Monoclinic CsRbAu2Te2 from first principles

This crystal was modelled from RbAuTe (Pmma) by making a 2 + 2 superlattice of Rb and Cs (100) planes.

How was it computed?
PBEsol: plane-wave DFT (VASP), gave the structure
HSE06: hybrid DFT (VASP), at the PBEsol geometry
PET-OMat-S: machine-learned potential, relaxed for itself

Computing times, on virtual CPUs of a shared server
Method | k-points | One run
PBEsol (VASP) | 5×4×2 | 4.3 min on 2 CPUs
HSE06 (VASP) | 3×2×1 | 7.4 min on 2 CPUs
PET-OMat-S | n/a | under 1 s on 1 CPU
One run is the wall time to compute the 12-atom cell from scratch, at fixed geometry with those k-points, plus any analysis of its bands, orbitals and charges, which differs between methods.

Spin-orbit coupling is left out of the properties listed below, though the crystal holds Te.

Where are the atoms?
data_CsRbAu2Te2
_symmetry_space_group_name_H-M 'P2/m'
_symmetry_Int_Tables_number 10
_cell_length_a 7.238
_cell_length_b 5.258
_cell_length_c 11.693
_cell_angle_alpha 90
_cell_angle_beta 90.16
_cell_angle_gamma 90
loop_
_atom_site_label
_atom_site_fract_x
_atom_site_fract_y
_atom_site_fract_z
Cs1 0.2919 0.5 0.3741
Rb1 0.7175 0.5 0.1233
Te1 0.2942 0 0.6304
Te2 0.3051 0 0.1204
Au1 0 0 0
Au2 0 0 0.5
Au3 0.0054 0 0.2463

What is known of its stability?
At 0 K, PET-OMat-S finds no imaginary vibration in a supercell of 48 atoms.

What does the calculation predict?
Band gap (eV): PBEsol gives 0.96, HSE06 gives 1.71
Formation energy (eV/atom): PBEsol gives −0.635, PET-OMat-S gives −0.724
Volume per atom (Å³): PBEsol gives 37.08, PET-OMat-S gives 41.56
Bulk modulus (GPa): PET-OMat-S gives 10
Harmonic-mean electron mass (m_e): PBEsol gives 0.368

In PBEsol the gap is direct in this ordered cell; the valence edge is mainly Te p and Au d; the conduction edge is mainly Au p.